Zr2MoWSe8 (Pm)

This crystal was derived from TiMoSe4 (Cm; itself made from MoSe2 by substitution) by replacing Ti by Zr, then making a 1 + 1 superlattice of Mo and W (100) planes ({0001} on the underlying hexagonal axes).

We optimised the atoms and lattice with plane-wave r2SCAN+D3(BJ) in our DFT code, keeping the symmetry. We then ran the hybrid HSE06+D3(BJ) (our DFT code) and v2-sregTM (VASP) on the result. For comparison we relaxed it with rVV10 (our DFT code).

Computing times, on virtual CPUs of a shared AMD EPYC server
Method | k-points | One run
r2SCAN+D3(BJ) (our DFT code) | 9×5×3 | 4.2 min on 1 CPU
r2SCAN+D3(BJ) (VASP) | 9×5×3 | not given
rVV10 (our DFT code) | 9×5×3 | 2.4 min on 1 CPU
v2-sregTM (VASP) | 9×5×3 | not given
r2SCAN+rVV10 (our DFT code) | 9×5×3 | 2.3 min on 1 CPU
HSE06+D3(BJ) (our DFT code) | 9×5×3 | 3.4 min on 8 CPUs
One run is the wall time to compute the 12-atom cell from scratch, at fixed geometry with those k-points, plus any analysis of its bands, orbitals and charges, which differs between methods.

HSE06+D3(BJ) tends to make a metal's bands too wide and its moments too large, so a GGA is often nearer to measurement. v2-sregTM is a simplified and regularised form of Tao and Mo's meta-GGA. The density of states is a broadened average over interpolated bands, and can be 20% or more from the value at the Fermi level itself.

The crystal is monoclinic, Pm (No. 6), with a = 6.091 Å, b = 3.463 Å, c = 12.982 Å, β = 100.0°. Its sites are Zr 1b (0.185, 1/2, 0.9999), 1a (0.181, 0, 0.4998); Se 1b (0.774, 1/2, 0.8747), 1a (0.772, 0, 0.3744), 1a (0.864, 0, 0.6259), 1b (0.866, 1/2, 0.1254), 1a (0.295, 0, 0.8641), 1b (0.293, 1/2, 0.3648), 1b (0.394, 1/2, 0.6348), 1a (0.397, 0, 0.1355); W 1a (0.654, 0, 0.9994); Mo 1b (0.656, 1/2, 0.4995).

Formation energy (eV/atom): r2SCAN+D3(BJ) gives −0.939, rVV10 gives −0.758
Volume per atom (Å³): r2SCAN+D3(BJ) gives 22.48, rVV10 gives 23.23
Density of states within 0.4 eV of E_F (states/eV per atom): r2SCAN+D3(BJ) gives 0.50, HSE06+D3(BJ) gives 0.34, rVV10 gives 0.60, v2-sregTM gives 0.55

It has no band gap in r2SCAN+D3(BJ), and the states at the Fermi level are mainly Se p, Mo d and W d. It has none in HSE06+D3(BJ) either.